Relaxed structures: NiBiNO

Hydrostatic pressure was applied to NiBiNO. The atoms and the lattice relaxed at each pressure.

NiBiNO (P4/nmm), unstable to distortion according to a learned potential, relaxed in PBEsol (GPAW):
{"group": "P4/nmm", "origin": 2, "cell": {"a": 3.725, "c": 7.569}, "sites": [["Bi", "2c", 0.25, 0.25, 0.6759], ["N", "2c", 0.25, 0.25, 0.08], ["Ni", "2a", 0.25, 0.75, 0], ["O", "2b", 0.25, 0.75, 0.5]]}

NiBiNO (P4/nmm), unstable to distortion according to a learned potential, relaxed in N12 (VASP):
{"group": "P4/nmm", "origin": 2, "cell": {"a": 3.724, "c": 7.525}, "sites": [["Bi", "2c", 0.25, 0.25, 0.6759], ["N", "2c", 0.25, 0.25, 0.0828], ["Ni", "2a", 0.25, 0.75, 0], ["O", "2b", 0.25, 0.75, 0.5]]}

NiBiNO (P4/nmm), at 3 GPa, relaxed in r2SCAN (VASP):
{"group": "P4/nmm", "origin": 2, "cell": {"a": 3.741, "c": 7.496}, "sites": [["Bi", "2c", 0.25, 0.25, 0.6758], ["N", "2c", 0.25, 0.25, 0.0753], ["Ni", "2a", 0.25, 0.75, 0], ["O", "2b", 0.25, 0.75, 0.5]]}

NiBiNO (P4/nmm), at 3 GPa, relaxed in PBEsol (GPAW):
{"group": "P4/nmm", "origin": 2, "cell": {"a": 3.699, "c": 7.484}, "sites": [["Bi", "2c", 0.25, 0.25, 0.6774], ["N", "2c", 0.25, 0.25, 0.0841], ["Ni", "2a", 0.25, 0.75, 0], ["O", "2b", 0.25, 0.75, 0.5]]}

NiBiNO (P4/nmm), at 3 GPa, relaxed in N12 (VASP):
{"group": "P4/nmm", "origin": 2, "cell": {"a": 3.698, "c": 7.443}, "sites": [["Bi", "2c", 0.25, 0.25, 0.6773], ["N", "2c", 0.25, 0.25, 0.0865], ["Ni", "2a", 0.25, 0.75, 0], ["O", "2b", 0.25, 0.75, 0.5]]}

NiBiNO (P4/nmm), at 6 GPa, relaxed in r2SCAN (VASP):
{"group": "P4/nmm", "origin": 2, "cell": {"a": 3.714, "c": 7.427}, "sites": [["Bi", "2c", 0.25, 0.25, 0.6773], ["N", "2c", 0.25, 0.25, 0.0805], ["Ni", "2a", 0.25, 0.75, 0], ["O", "2b", 0.25, 0.75, 0.5]]}

NiBiNO (P4/nmm), at 6 GPa, relaxed in PBEsol (GPAW):
{"group": "P4/nmm", "origin": 2, "cell": {"a": 3.678, "c": 7.408}, "sites": [["Bi", "2c", 0.25, 0.25, 0.6787], ["N", "2c", 0.25, 0.25, 0.0871], ["Ni", "2a", 0.25, 0.75, 0], ["O", "2b", 0.25, 0.75, 0.5]]}

NiBiNO (P4/nmm), at 6 GPa, relaxed in N12 (VASP):
{"group": "P4/nmm", "origin": 2, "cell": {"a": 3.678, "c": 7.368}, "sites": [["Bi", "2c", 0.25, 0.25, 0.6785], ["N", "2c", 0.25, 0.25, 0.0889], ["Ni", "2a", 0.25, 0.75, 0], ["O", "2b", 0.25, 0.75, 0.5]]}

NiBiNO (P4/nmm), at 12 GPa, relaxed in r2SCAN (VASP):
{"group": "P4/nmm", "origin": 2, "cell": {"a": 3.668, "c": 7.31}, "sites": [["Bi", "2c", 0.25, 0.25, 0.6795], ["N", "2c", 0.25, 0.25, 0.0882], ["Ni", "2a", 0.25, 0.75, 0], ["O", "2b", 0.25, 0.75, 0.5]]}

NiBiNO (P4/nmm), at 12 GPa, relaxed in PBEsol (GPAW):
{"group": "P4/nmm", "origin": 2, "cell": {"a": 3.632, "c": 7.301}, "sites": [["Bi", "2c", 0.25, 0.25, 0.6808], ["N", "2c", 0.25, 0.25, 0.095], ["Ni", "2a", 0.25, 0.75, 0], ["O", "2b", 0.25, 0.75, 0.5]]}

NiBiNO (P4/nmm), at 12 GPa, relaxed in N12 (VASP):
{"group": "P4/nmm", "origin": 2, "cell": {"a": 3.625, "c": 7.271}, "sites": [["Bi", "2c", 0.25, 0.25, 0.6807], ["N", "2c", 0.25, 0.25, 0.0985], ["Ni", "2a", 0.25, 0.75, 0], ["O", "2b", 0.25, 0.75, 0.5]]}
